Relaxed structures: ScInO3

Hydrostatic pressure was applied to ScInO3. The atoms and the lattice relaxed at each pressure.

ScInO3 (R3c), at 3 GPa, relaxed in PBEsol (VASP):
{"group": "R3c", "cell": {"a": 5.387, "c": 14.317}, "sites": [["In", "6a", 0, 0, 0.1405], ["O", "18b", 0.0436, 0.3606, 0.9183], ["Sc", "6a", 0, 0, 0.3547]]}

ScInO3 (R3c), at 6 GPa, relaxed in PBEsol (VASP):
{"group": "R3c", "cell": {"a": 5.366, "c": 14.203}, "sites": [["In", "6a", 0, 0, 0.36], ["O", "18b", 0.0165, 0.3058, 0.7483], ["Sc", "6a", 0, 0, 0.1451]]}

ScInO3 (R3c), at 9 GPa, relaxed in PBEsol (VASP):
{"group": "R3c", "cell": {"a": 5.348, "c": 14.087}, "sites": [["In", "6a", 0, 0, 0.1395], ["O", "18b", 0.0444, 0.3611, 0.9184], ["Sc", "6a", 0, 0, 0.3552]]}

ScInO3 (R3c), at 12 GPa, relaxed in PBEsol (VASP):
{"group": "R3c", "cell": {"a": 5.331, "c": 13.975}, "sites": [["In", "6a", 0, 0, 0.3611], ["O", "18b", 0.0168, 0.3052, 0.7482], ["Sc", "6a", 0, 0, 0.1444]]}

ScInO3 (R3c), at 12 GPa, relaxed in r2SCAN (GPAW):
{"group": "R3c", "cell": {"a": 5.333, "c": 14.036}, "sites": [["In", "6a", 0, 0, 0.1398], ["O", "18b", 0.0432, 0.3612, 0.9183], ["Sc", "6a", 0, 0, 0.3553]]}
